HfTiZr2Ta2C6 (Cm)

HfTiZr2Ta2C6 was built from TiZrTaC3 (C2/m; itself made from ZrC by substitution) by rearranging the Ti and Zr atoms into a pattern of space group C2/m, then replacing 50% of the Ti by Hf in an ordered pattern.

VASP relaxed the cell in r2SCAN, with PBE PAW potentials (C, Ti_sv, Zr_sv, Hf_pv, Ta_pv), a 520 eV cutoff, Gaussian smearing of 0.1 eV. A copy was also relaxed with PBEsol (VASP) and the machine-learned potential PET-MAD-S 1.6.

Computing times, on virtual CPUs of a shared server
Method | k-points | One run
r2SCAN (VASP) | 10×7×10 | not given
r2SCAN (GPAW) | 10×7×10 | 23 min on 8 CPUs
PBEsol (VASP) | 10×7×10 | not given
LAK (VASP) | 10×7×10 | not given
PET-MAD-S 1.6 | n/a | under 1 s on 1 CPU
One run is the wall time to compute the 12-atom cell from scratch, at fixed geometry with those k-points, plus any analysis of its bands, orbitals and charges, which differs between methods.

The density of states is a broadened average over interpolated bands, and can be 20% or more from the value at the Fermi level itself. The formation energy's elemental references include diamond-cubic C.

{"space_group": "Cm (No. 8)", "abc_angstrom": [16.76, 3.219, 5.578], "angles": [90, 109.41, 90], "sites": [["C", "2a", 0.7496, 0, 0.2377], ["C", "2a", 0.251, 0, 0.7293], ["C", "2a", 0.0822, 0, 0.9068], ["C", "2a", 0.9234, 0, 0.0775], ["C", "2a", 0.5842, 0, 0.3929], ["C", "2a", 0.4246, 0, 0.5697], ["Hf", "2a", 0.3349, 0, 0.1525], ["Zr", "2a", 0.6672, 0, 0.8167], ["Zr", "2a", 0.836, 0, 0.6514], ["Ti", "2a", 0.1685, 0, 0.3183], ["Ta", "2a", 0.0035, 0, 0.484], ["Ta", "2a", 0.5046, 0, 0.9905]]}

Method | Formation energy (eV/atom) | Volume per atom (Å³) | Bulk modulus (GPa) | Density of states within 0.4 eV of E_F (states/eV per atom)
r2SCAN | −0.984 | 11.83 | n/a | 0.23
PBEsol | −0.870 | 11.57 | n/a | 0.25
PET-MAD-S 1.6 | −0.966 | 11.83 | 226 | n/a

It has no band gap in r2SCAN.

At 0 K, PET-MAD-S 1.6 finds no imaginary vibration in a supercell of 24 atoms.